Relaxed structures: PtTe2

In PtTe2, a fraction x of the Pt atoms was replaced by Sn. Every composition used one cell of 12 atoms with 4 of these sites, and the atoms and the lattice relaxed.

PtTe2 (P-3m1), relaxed in PBEsol (VASP):
{"group": "P-3m1", "cell": {"a": 4.046, "c": 5.133}, "sites": [["Pt", "1a", 0, 0, 0], ["Te", "2d", "1/3", "2/3", 0.7382]]}

PtTe2 (P-3m1), relaxed in SG4 (VASP):
{"group": "P-3m1", "cell": {"a": 4.04, "c": 5.056}, "sites": [["Pt", "1a", 0, 0, 0], ["Te", "2d", "1/3", "2/3", 0.7355]]}

SnPt3Te8 (P-3m1), relaxed in SG4 (VASP):
{"group": "P-3m1", "cell": {"a": 8.172, "c": 5.205}, "sites": [["Pt", "3e", 0, 0.5, 0], ["Sn", "1a", 0, 0, 0], ["Te", "2d", "1/3", "2/3", 0.2558], ["Te", "6i", 0.1793, 0.3586, 0.7201]]}

SnPtTe4 (P2/m), relaxed in PBEsol (VASP):
{"group": "P2/m", "cell": {"a": 5.385, "b": 4.13, "c": 7.266, "beta": 90.63}, "sites": [["Pt", "1f", 0, 0.5, 0.5], ["Sn", "1a", 0, 0, 0], ["Te", "2m", 0.2671, 0, 0.359], ["Te", "2n", 0.2988, 0.5, 0.8045]]}

SnPtTe4 (P2/m), relaxed in SG4 (VASP):
{"group": "P2/m", "cell": {"a": 5.325, "b": 4.114, "c": 7.255, "beta": 90.71}, "sites": [["Pt", "1f", 0, 0.5, 0.5], ["Sn", "1a", 0, 0, 0], ["Te", "2m", 0.2691, 0, 0.3588], ["Te", "2n", 0.3021, 0.5, 0.8045]]}

Sn3PtTe8 (P-3m1), relaxed in PBEsol (VASP):
{"group": "P-3m1", "cell": {"a": 8.405, "c": 5.58}, "sites": [["Pt", "1a", 0, 0, 0], ["Sn", "3e", 0, 0.5, 0], ["Te", "2d", "1/3", "2/3", 0.6712], ["Te", "6i", 0.153, 0.3061, 0.2829]]}

Sn3PtTe8 (P-3m1), relaxed in SG4 (VASP):
{"group": "P-3m1", "cell": {"a": 8.352, "c": 5.561}, "sites": [["Pt", "1a", 0, 0, 0], ["Sn", "3e", 0, 0.5, 0], ["Te", "2d", "1/3", "2/3", 0.3314], ["Te", "6i", 0.1532, 0.3064, 0.7158]]}

SnTe2 (P-3m1), relaxed in PBEsol (VASP):
{"group": "P-3m1", "cell": {"a": 4.276, "c": 5.713}, "sites": [["Sn", "1a", 0, 0, 0], ["Te", "2d", "1/3", "2/3", 0.6926]]}

SnTe2 (P-3m1), relaxed in SG4 (VASP):
{"group": "P-3m1", "cell": {"a": 4.236, "c": 5.722}, "sites": [["Sn", "1a", 0, 0, 0], ["Te", "2d", "1/3", "2/3", 0.6917]]}
